Hexagonal ZrTa2AlC2 from first principles

The starting structure is a calculated one, made by putting other elements into a structure from the Materials Project or the Crystallography Open Database and relaxing it with the learned potential PET-OMat.

Method
Our DFT code relaxed the cell in r2SCAN, with our DFT code's soft PAW datasets, plane waves to 500 eV, Gaussian smearing of 0.1 eV. A copy was also relaxed with PBEsol (our DFT code).

Computing times, on virtual CPUs of a shared AMD EPYC server
Method | k-points | One run
r2SCAN (our DFT code) | 12×12×2 | 43 s on 1 CPU
PBEsol (our DFT code) | 12×12×2 | 29 s on 1 CPU
MS2 (GPAW) | 12×12×2 | not given
HSE06 (our DFT code) | 11×11×2 | 93 s on 6 CPUs
One run is the wall time to compute the 12-atom cell from scratch, at fixed geometry with those k-points, plus any analysis of its bands, orbitals and charges, which differs between methods.

The formation energy's elemental references include diamond-cubic C. The resistivity is only the part that phonons cause in a perfect, ordered crystal, by the Boltzmann equation with harmonic phonons and no thermal expansion. In tests, half of 74 compounds measured 1.1 to 2 times r2SCAN's value, or 1.2 to 2.1 times PBEsol's, in part from their defects. A quarter measured more, carbides often several times as much, and a few about a third less than was computed. Spin-orbit coupling is left out, and can matter with Ta: in tests with Ta, W, Re, Ir and Pt, leaving it out put the resistivity 4 to 36% low. The mean over directions is the inverse of the mean conductivity, and is near a polycrystal's value.

Structure
{"space_group": "P63/mmc (No. 194)", "abc_angstrom": [3.164, 3.164, 19.267], "angles": [90, 90, 120], "sites": [["C", "4f", 0.6667, 0.3333, 0.0755], ["Al", "2b", 0, 0, 0.25], ["Zr", "2a", 0, 0, 0], ["Ta", "4f", 0.3333, 0.6667, 0.136]]}

Stability
At 0 K, r2SCAN finds no imaginary vibration in a supercell of 600 atoms.

Properties
Property | r2SCAN | PBEsol
Formation energy (eV/atom) | −0.781 | −0.721
Volume per atom (Å³) | 13.92 | 13.70
Resistivity from phonons at 300 K (mean over directions), in μΩ cm | 19.1 | 17.8
Bulk modulus (GPa) | n/a | 209

It has no band gap in r2SCAN, and the states at the Fermi level are mainly Ta d. It has none in HSE06 either.